Relaxed structures: PdAl

In PdAl, a fraction x of the Al atoms was replaced by Ga. Every composition used one cell of 8 atoms with 4 of these sites, and the atoms and the lattice relaxed.

Pd4Al3Ga (Im-3m), relaxed in PBEsol (our DFT code):
{"group": "Im-3m", "cell": {"a": 6.092}, "sites": [["Al", "6b", 0, 0, 0.5], ["Ga", "2a", 0, 0, 0], ["Pd", "8c", 0.25, 0.25, 0.25]]}

Pd4Al3Ga (Im-3m), relaxed in r2SCAN+rVV10 (our DFT code):
{"group": "Im-3m", "cell": {"a": 6.094}, "sites": [["Al", "6b", 0, 0, 0.5], ["Ga", "2a", 0, 0, 0], ["Pd", "8c", 0.25, 0.25, 0.25]]}

Pd4Al3Ga (Im-3m), relaxed in MS-PBEl (VASP):
{"group": "Im-3m", "cell": {"a": 6.106}, "sites": [["Al", "6b", 0, 0, 0.5], ["Ga", "2a", 0, 0, 0], ["Pd", "8c", 0.25, 0.25, 0.25]]}

Pd4Al3Ga (Im-3m), relaxed in HSE06 (our DFT code):
{"group": "Im-3m", "cell": {"a": 6.115}, "sites": [["Al", "6b", 0, 0, 0.5], ["Ga", "2a", 0, 0, 0], ["Pd", "8c", 0.25, 0.25, 0.25]]}

Pd2AlGa (P4/mmm), relaxed in r2SCAN (our DFT code):
{"group": "P4/mmm", "cell": {"a": 4.304, "c": 3.093}, "sites": [["Al", "1b", 0, 0, 0.5], ["Ga", "1d", 0.5, 0.5, 0.5], ["Pd", "2f", 0, 0.5, 0]]}

Pd2AlGa (P4/mmm), relaxed in PBEsol (our DFT code):
{"group": "P4/mmm", "cell": {"a": 4.289, "c": 3.082}, "sites": [["Al", "1b", 0, 0, 0.5], ["Ga", "1d", 0.5, 0.5, 0.5], ["Pd", "2f", 0, 0.5, 0]]}

Pd2AlGa (P4/mmm), relaxed in LDA (GPAW):
{"group": "P4/mmm", "cell": {"a": 4.261, "c": 3.045}, "sites": [["Al", "1b", 0, 0, 0.5], ["Ga", "1d", 0.5, 0.5, 0.5], ["Pd", "2f", 0, 0.5, 0]]}

Pd2AlGa (P4/mmm), relaxed in r2SCAN+rVV10 (our DFT code):
{"group": "P4/mmm", "cell": {"a": 4.291, "c": 3.081}, "sites": [["Al", "1b", 0, 0, 0.5], ["Ga", "1d", 0.5, 0.5, 0.5], ["Pd", "2f", 0, 0.5, 0]]}

Pd2AlGa (P4/mmm), relaxed in MS-PBEl (VASP):
{"group": "P4/mmm", "cell": {"a": 4.279, "c": 3.111}, "sites": [["Al", "1b", 0, 0, 0.5], ["Ga", "1d", 0.5, 0.5, 0.5], ["Pd", "2f", 0, 0.5, 0]]}

Pd2AlGa (P4/mmm), relaxed in HSE06 (our DFT code):
{"group": "P4/mmm", "cell": {"a": 4.314, "c": 3.088}, "sites": [["Al", "1b", 0, 0, 0.5], ["Ga", "1d", 0.5, 0.5, 0.5], ["Pd", "2f", 0, 0.5, 0]]}

Pd4AlGa3 (Im-3m), relaxed in PBEsol (our DFT code):
{"group": "Im-3m", "cell": {"a": 6.112}, "sites": [["Al", "2a", 0, 0, 0], ["Ga", "6b", 0, 0, 0.5], ["Pd", "8c", 0.25, 0.25, 0.25]]}

Pd4AlGa3 (Im-3m), relaxed in r2SCAN+rVV10 (our DFT code):
{"group": "Im-3m", "cell": {"a": 6.11}, "sites": [["Al", "2a", 0, 0, 0], ["Ga", "6b", 0, 0, 0.5], ["Pd", "8c", 0.25, 0.25, 0.25]]}

Pd4AlGa3 (Im-3m), relaxed in MS-PBEl (VASP):
{"group": "Im-3m", "cell": {"a": 6.108}, "sites": [["Al", "2a", 0, 0, 0], ["Ga", "6b", 0, 0, 0.5], ["Pd", "8c", 0.25, 0.25, 0.25]]}

Pd4AlGa3 (Im-3m), relaxed in HSE06 (our DFT code):
{"group": "Im-3m", "cell": {"a": 6.139}, "sites": [["Al", "2a", 0, 0, 0], ["Ga", "6b", 0, 0, 0.5], ["Pd", "8c", 0.25, 0.25, 0.25]]}

PdGa (Pm-3m), relaxed in r2SCAN+rVV10 (our DFT code):
{"group": "Pm-3m", "cell": {"a": 3.064}, "sites": [["Ga", "1b", 0.5, 0.5, 0.5], ["Pd", "1a", 0, 0, 0]]}

PdGa (Pm-3m), relaxed in MS-PBEl (VASP):
{"group": "Pm-3m", "cell": {"a": 3.059}, "sites": [["Ga", "1b", 0.5, 0.5, 0.5], ["Pd", "1a", 0, 0, 0]]}
